Tetragonal Ti8VMo from first principles

Ti8VMo was derived from Ti4Mo (I4/m) by making a 2 + 2 superlattice of Mo and V (001) planes.

How was it computed?
The geometry is from r2SCAN (VASP, 500 eV cutoff) under symmetry constraints. Values from PBEsol (VASP) and the machine-learned potential PET-MAD-S 1.6 follow a separate relaxation.

Computing times, on virtual CPUs of a shared Intel Xeon server
Method | k-points | One run
r2SCAN (VASP) | 5×4×4 | not given
r2SCAN (GPAW) | 5×4×4 | 38 min on 8 CPUs
PBEsol (VASP) | 5×4×4 | not given
MGGAC (VASP) | 5×4×4 | not given
PET-MAD-S 1.6 | n/a | under 1 s on 1 CPU
One run is the wall time to compute the 20-atom cell from scratch, at fixed geometry with those k-points, plus any analysis of its bands, orbitals and charges, which differs between methods.

The density of states is a broadened average over interpolated bands, and can be 20% or more from the value at the Fermi level itself.

Where are the atoms?
The crystal is tetragonal (P4/n). Its primitive cell in extended XYZ format, in Å:
20
Lattice="0 0 6.4668 7.1853 0 0 0 7.1853 0" pbc="T T T"
Ti 5.607 4.283 6.438
Ti 2.014 0.69 1.645
Ti 5.597 4.219 3.267
Ti 2.005 0.627 4.816
Ti 1.578 2.902 6.438
Ti 5.171 6.495 1.645
Ti 1.588 2.966 3.267
Ti 5.181 6.558 4.816
Ti 2.902 5.607 6.438
Ti 6.495 2.014 1.645
Ti 2.966 5.597 3.267
Ti 6.558 2.005 4.816
Ti 4.283 1.578 6.438
Ti 0.69 5.171 1.645
Ti 4.219 1.588 3.267
Ti 0.627 5.181 4.816
V 0 0 0.011
V 3.593 3.593 1.605
Mo 0 0 3.215
Mo 3.593 3.593 4.869

What does the calculation predict?
Formation energy (eV/atom): r2SCAN gives 0.031, PBEsol gives 0.013, PET-MAD-S 1.6 gives 0.017
Volume per atom (Å³): r2SCAN gives 16.69, PBEsol gives 16.01, PET-MAD-S 1.6 gives 16.83
Density of states within 0.4 eV of E_F (states/eV per atom): r2SCAN gives 1.59, PBEsol gives 1.68

It has no band gap in r2SCAN, and the states at the Fermi level are mainly Ti d.

What is known of its stability?
At 0 K, PET-MAD-S 1.6 finds it unstable, with imaginary vibration at the zone centre (down to 49i cm⁻¹). In r2SCAN it is unstable against its elements.